Relaxed structures: HfZrC2

In HfZrC2, every C atom was replaced by B or Si. Each began in the structure of HfZrC2, and the atoms and the lattice relaxed within its symmetry.

HfZrC2 (P4/mmm), relaxed in r2SCAN (VASP):
{"group": "P4/mmm", "cell": {"a": 3.304, "c": 4.673}, "sites": [["C", "1b", 0, 0, 0.5], ["C", "1c", 0.5, 0.5, 0], ["Hf", "1a", 0, 0, 0], ["Zr", "1d", 0.5, 0.5, 0.5]]}

HfZrC2 (P4/mmm), relaxed in TPSS (VASP):
{"group": "P4/mmm", "cell": {"a": 3.306, "c": 4.676}, "sites": [["C", "1b", 0, 0, 0.5], ["C", "1c", 0.5, 0.5, 0], ["Hf", "1a", 0, 0, 0], ["Zr", "1d", 0.5, 0.5, 0.5]]}

HfZrC2 (P4/mmm), relaxed in vdW-DF-C09 (SIESTA):
{"group": "P4/mmm", "cell": {"a": 3.288, "c": 4.651}, "sites": [["C", "1b", 0, 0, 0.5], ["C", "1c", 0.5, 0.5, 0], ["Hf", "1a", 0, 0, 0], ["Zr", "1d", 0.5, 0.5, 0.5]]}

HfZrB2 (P4/mmm), relaxed in r2SCAN (VASP):
{"group": "P4/mmm", "cell": {"a": 3.44, "c": 4.869}, "sites": [["B", "1b", 0, 0, 0.5], ["B", "1c", 0.5, 0.5, 0], ["Hf", "1a", 0, 0, 0], ["Zr", "1d", 0.5, 0.5, 0.5]]}

HfZrB2 (P4/mmm), relaxed in TPSS (VASP):
{"group": "P4/mmm", "cell": {"a": 3.434, "c": 4.857}, "sites": [["B", "1b", 0, 0, 0.5], ["B", "1c", 0.5, 0.5, 0], ["Hf", "1a", 0, 0, 0], ["Zr", "1d", 0.5, 0.5, 0.5]]}

HfZrB2 (P4/mmm), relaxed in vdW-DF-C09 (SIESTA):
{"group": "P4/mmm", "cell": {"a": 3.421, "c": 4.839}, "sites": [["B", "1b", 0, 0, 0.5], ["B", "1c", 0.5, 0.5, 0], ["Hf", "1a", 0, 0, 0], ["Zr", "1d", 0.5, 0.5, 0.5]]}

HfZrSi2 (P4/mmm), relaxed in r2SCAN (VASP):
{"group": "P4/mmm", "cell": {"a": 3.798, "c": 5.37}, "sites": [["Hf", "1a", 0, 0, 0], ["Si", "1b", 0, 0, 0.5], ["Si", "1c", 0.5, 0.5, 0], ["Zr", "1d", 0.5, 0.5, 0.5]]}

HfZrSi2 (P4/mmm), relaxed in PBEsol (VASP):
{"group": "P4/mmm", "cell": {"a": 3.761, "c": 5.321}, "sites": [["Hf", "1a", 0, 0, 0], ["Si", "1b", 0, 0, 0.5], ["Si", "1c", 0.5, 0.5, 0], ["Zr", "1d", 0.5, 0.5, 0.5]]}

HfZrSi2 (P4/mmm), relaxed in vdW-DF-C09 (SIESTA):
{"group": "P4/mmm", "cell": {"a": 3.775, "c": 5.341}, "sites": [["Hf", "1a", 0, 0, 0], ["Si", "1b", 0, 0, 0.5], ["Si", "1c", 0.5, 0.5, 0], ["Zr", "1d", 0.5, 0.5, 0.5]]}

HfZrB2 (P4/mmm), held on the lattice of HfZrC2, relaxed in r2SCAN (VASP):
{"group": "P4/mmm", "cell": {"a": 3.304, "c": 4.674}, "sites": [["B", "1b", 0, 0, 0.5], ["B", "1c", 0.5, 0.5, 0], ["Hf", "1a", 0, 0, 0], ["Zr", "1d", 0.5, 0.5, 0.5]]}

HfZrB2 (P4/mmm), held on the lattice of HfZrC2, relaxed in vdW-DF-C09 (SIESTA):
{"group": "P4/mmm", "cell": {"a": 3.288, "c": 4.651}, "sites": [["B", "1b", 0, 0, 0.5], ["B", "1c", 0.5, 0.5, 0], ["Hf", "1a", 0, 0, 0], ["Zr", "1d", 0.5, 0.5, 0.5]]}
